Relaxed structures: CoPtNi

One point defect at a time was put into CoPtNi: Ni vacancy; Co-on-Pt antisite. The perfect cell has 27 atoms. Its lattice was held, and the atoms relaxed.

A neutral Ni vacancy in CoPtNi (P3m1), 27-atom cell, spin-polarized, relaxed in PBEsol (VASP):
{"group": "R3m", "cell": {"a": 7.867, "c": 18.58}, "sites": [["Co", "9b", 0.1093, 0.5546, 0.2272], ["Co", "9b", 0.1096, 0.2192, 0.8951], ["Co", "9b", 0.1105, 0.5552, 0.8935], ["Ni", "3a", 0, 0, 0.3279], ["Ni", "3a", 0, 0, 0.6612], ["Ni", "18c", 0.0001, 0.3339, 0.9948], ["Pt", "9b", 0.2213, 0.1107, 0.1106], ["Pt", "9b", 0.2218, 0.4436, 0.1112], ["Pt", "9b", 0.222, 0.111, 0.7782]]}

A neutral Co-on-Pt antisite in CoPtNi (P3m1), 27-atom cell, spin-polarized, relaxed in PBEsol (VASP):
{"group": "R3m", "cell": {"a": 7.867, "c": 18.58}, "sites": [["Co", "3a", 0, 0, 0.003], ["Co", "9b", 0.2152, 0.1076, 0.1146], ["Co", "9b", 0.2215, 0.4429, 0.1156], ["Co", "9b", 0.2218, 0.1109, 0.782], ["Ni", "9b", 0.1089, 0.2178, 0.8845], ["Ni", "9b", 0.11, 0.555, 0.217], ["Ni", "9b", 0.1109, 0.5554, 0.8842], ["Pt", "3a", 0, 0, 0.334], ["Pt", "3a", 0, 0, 0.6667], ["Pt", "18c", 0, 0.3286, 0.0004]]}
